Relaxed structures: Fe2Pt3Ni3

The amount of Pd in Fe2Pt3Ni3 was varied, by putting it in place of one Pt atom (site 2 of 2) in cells of 32 and 16 atoms. In each cell the atoms and the lattice relaxed.

Fe2Pt3Ni3 (Pmm2), spin-polarized, relaxed in r2SCAN:
{"group": "Pmm2", "cell": {"a": 3.675, "b": 5.35, "c": 5.271}, "sites": [["Fe", "1a", 0, 0, 0.0176], ["Fe", "1b", 0, 0.5, 0.4952], ["Ni", "1a", 0, 0, 0.4831], ["Ni", "2h", 0.5, 0.2377, 0.2499], ["Pt", "1b", 0, 0.5, 0.0255], ["Pt", "2h", 0.5, 0.246, 0.7394]]}

Pd substituting for Pt (site 2 of 2) in Fe2Pt3Ni3 (Pmm2), 8.33% Pd, spin-polarized, relaxed in PBEsol:
{"group": "Fmm2", "cell": {"a": 10.592, "b": 14.558, "c": 10.471}, "sites": [["Fe", "4a", 0, 0, 0.0033], ["Fe", "4a", 0, 0, 0.5041], ["Fe", "8b", 0.25, 0.25, 0.2405], ["Fe", "8c", 0, 0.2499, 0.0035], ["Fe", "8d", 0.2499, 0, 0.2405], ["Ni", "8b", 0.25, 0.25, 0.0078], ["Ni", "8d", 0.2496, 0, 0.5082], ["Ni", "16e", 0.1306, 0.1251, 0.1246], ["Ni", "16e", 0.1308, 0.1251, 0.6245], ["Pd", "4a", 0, 0, 0.7393], ["Pt", "4a", 0, 0, 0.2385], ["Pt", "8c", 0, 0.2495, 0.7387], ["Pt", "16e", 0.1269, 0.125, 0.3802], ["Pt", "16e", 0.127, 0.1246, 0.8799]]}

Pd substituting for Pt (site 2 of 2) in Fe2Pt3Ni3 (Pmm2), 8.33% Pd, spin-polarized, relaxed in r2SCAN:
{"group": "Fmm2", "cell": {"a": 10.705, "b": 14.661, "c": 10.549}, "sites": [["Fe", "4a", 0, 0, 0.0024], ["Fe", "4a", 0, 0, 0.5031], ["Fe", "8b", 0.25, 0.25, 0.2411], ["Fe", "8c", 0, 0.2499, 0.0024], ["Fe", "8d", 0.2499, 0, 0.2411], ["Ni", "8b", 0.25, 0.25, 0.0084], ["Ni", "8d", 0.2494, 0, 0.509], ["Ni", "16e", 0.131, 0.1251, 0.125], ["Ni", "16e", 0.1312, 0.125, 0.6248], ["Pd", "4a", 0, 0, 0.738], ["Pt", "4a", 0, 0, 0.2372], ["Pt", "8c", 0, 0.2494, 0.7372], ["Pt", "16e", 0.1269, 0.125, 0.3803], ["Pt", "16e", 0.1271, 0.1246, 0.88]]}

Pd substituting for Pt (site 2 of 2) in Fe2Pt3Ni3 (Pmm2), 16.7% Pd, spin-polarized, relaxed in PBEsol:
{"group": "Fmm2", "cell": {"a": 7.261, "b": 10.597, "c": 10.474}, "sites": [["Fe", "4a", 0, 0, 0.0035], ["Fe", "4a", 0, 0, 0.504], ["Fe", "8c", 0, 0.2499, 0.2405], ["Ni", "8c", 0, 0.2494, 0.5081], ["Ni", "16e", 0.2495, 0.1307, 0.1244], ["Pd", "4a", 0, 0, 0.7392], ["Pt", "4a", 0, 0, 0.2389], ["Pt", "16e", 0.2496, 0.1269, 0.8799]]}

Pd substituting for Pt (site 2 of 2) in Fe2Pt3Ni3 (Pmm2), 16.7% Pd, spin-polarized, relaxed in r2SCAN:
{"group": "Fmm2", "cell": {"a": 7.32, "b": 10.713, "c": 10.545}, "sites": [["Fe", "4a", 0, 0, 0.0025], ["Fe", "4a", 0, 0, 0.5029], ["Fe", "8c", 0, 0.2499, 0.2412], ["Ni", "8c", 0, 0.249, 0.5088], ["Ni", "16e", 0.2495, 0.1311, 0.1249], ["Pd", "4a", 0, 0, 0.7378], ["Pt", "4a", 0, 0, 0.2374], ["Pt", "16e", 0.2494, 0.127, 0.88]]}
